Relaxed structures: TaNbV2N4

Biaxial strain was applied to TaNbV2N4 in the (001) plane. Positive strain is tensile. Indices refer to the conventional cell of the ordered crystal (Pmm2). The atoms and the rest of the lattice relaxed, so that the only stress is the imposed one.

TaNbV2N4 (Pmm2), +1% biaxial strain in the (001) plane, relaxed in PBEsol (VASP):
{"group": "Pmm2", "cell": {"a": 2.876, "b": 5.553, "c": 4.873}, "sites": [["N", "2g", 0, 0.2531, 0.3357], ["N", "2h", 0.5, 0.2463, 0.8336], ["Nb", "1b", 0, 0.5, 0.0005], ["Ta", "1c", 0.5, 0, 0.5008], ["V", "1a", 0, 0, 0.9961], ["V", "1d", 0.5, 0.5, 0.4973]]}

TaNbV2N4 (Pmm2), +2% biaxial strain in the (001) plane, relaxed in PBEsol (VASP):
{"group": "Pmm2", "cell": {"a": 2.905, "b": 5.608, "c": 4.847}, "sites": [["N", "2g", 0, 0.2524, 0.3358], ["N", "2h", 0.5, 0.2469, 0.8337], ["Nb", "1b", 0, 0.5, 0.0003], ["Ta", "1c", 0.5, 0, 0.5007], ["V", "1a", 0, 0, 0.9962], ["V", "1d", 0.5, 0.5, 0.4973]]}

TaNbV2N4 (Pmm2), +3% biaxial strain in the (001) plane, relaxed in PBEsol (VASP):
{"group": "Pmm2", "cell": {"a": 2.933, "b": 5.663, "c": 4.823}, "sites": [["N", "2g", 0, 0.2516, 0.3358], ["N", "2h", 0.5, 0.2475, 0.8336], ["Nb", "1b", 0, 0.5, 0.0002], ["Ta", "1c", 0.5, 0, 0.5006], ["V", "1a", 0, 0, 0.9964], ["V", "1d", 0.5, 0.5, 0.4975]]}

TaNbV2N4 (Pmm2), +3% biaxial strain in the (001) plane, other dimensions held, relaxed in PBEsol (VASP):
{"group": "Pmm2", "cell": {"a": 2.933, "b": 5.663, "c": 4.9}, "sites": [["N", "2g", 0, 0.2517, 0.3355], ["N", "2h", 0.5, 0.2472, 0.8332], ["Nb", "1b", 0, 0.5, 0.0009], ["Ta", "1c", 0.5, 0, 0.5014], ["V", "1a", 0, 0, 0.9963], ["V", "1d", 0.5, 0.5, 0.4975]]}
